Relaxed structures: Zr2Ge2PCl

In Zr2Ge2PCl, every Cl atom was replaced by F, Br or I. Each began in the structure of Zr2Ge2PCl, and the atoms and the lattice relaxed within its symmetry.

Zr2Ge2PBr (P4mm), held on the lattice of Zr2Ge2PCl, relaxed in PBE (GPAW):
{"group": "P4mm", "cell": {"a": 3.692, "c": 8.098}, "sites": [["Br", "1b", 0.5, 0.5, 0.3831], ["Ge", "2c", 0, 0.5, 0.9997], ["P", "1a", 0, 0, 0.6222], ["Zr", "1a", 0, 0, 0.2641], ["Zr", "1b", 0.5, 0.5, 0.7311]]}
